Y2Au2Hg3 (C2/m)

Y2Au2Hg3 was built from Y2Au2Zn3 (C2/m) by replacing Zn by Hg.

r2SCAN: meta-GGA DFT (our DFT code), gave the structure
HSE06: hybrid DFT (our DFT code), relaxed for itself
PBEsol: plane-wave DFT (our DFT code), relaxed for itself
PET-MAD-S 1.6: machine-learned potential, relaxed for itself

Computing times, on virtual CPUs of a shared Intel Xeon server
Method | k-points | One run
r2SCAN (our DFT code) | 9×9×6 | 2.9 min on 2 CPUs
PBEsol (our DFT code) | 9×9×6 | 3.3 min on 1 CPU
r2SCAN+SOC (our DFT code) | 9×9×6 | 3.5 min on 4 CPUs
MS-PBEl (VASP) | 9×9×6 | not given
HSE06 (our DFT code) | 7×7×5 | 2 min on 6 CPUs
HSE12 (our DFT code) | 7×7×5 | 2.2 min on 6 CPUs
PET-MAD-S 1.6 | n/a | under 1 s on 1 CPU
One run is the wall time to compute the 7-atom cell from scratch, at fixed geometry with those k-points, plus any analysis of its bands, orbitals and charges, which differs between methods.

HSE06 tends to make a metal's bands too wide and its moments too large, so a GGA is often nearer to measurement. The density of states is a broadened average over interpolated bands, and can be 20% or more from the value at the Fermi level itself.

The crystal is monoclinic (C2/m). Its primitive cell in extended XYZ format, in Å:
7
Lattice="4.9674 -2.2752 0.0206 4.9674 2.2752 0.0206 -2.2497 0 7.0379" pbc="T T T"
Hg 0 0 0
Hg 0.222 0 3.05
Hg 7.463 0 4.029
Y 3.143 0 1.557
Y 4.542 0 5.522
Au 1.433 0 5.674
Au 6.252 0 1.406

Formation energy (eV/atom): r2SCAN gives −0.586, HSE06 gives −0.586, PBEsol gives −0.595, PET-MAD-S 1.6 gives −0.571
Volume per atom (Å³): r2SCAN gives 22.76, HSE06 gives 22.79, PBEsol gives 21.96, PET-MAD-S 1.6 gives 22.85
Bulk modulus (GPa): PET-MAD-S 1.6 gives 70
Density of states within 0.4 eV of E_F (states/eV per atom): r2SCAN gives 0.52, HSE06 gives 0.46, PBEsol gives 0.53

It has no band gap in r2SCAN. It has none in HSE06 or HSE12 either.

At 0 K, PET-MAD-S 1.6 finds no imaginary vibration in a supercell of 56 atoms.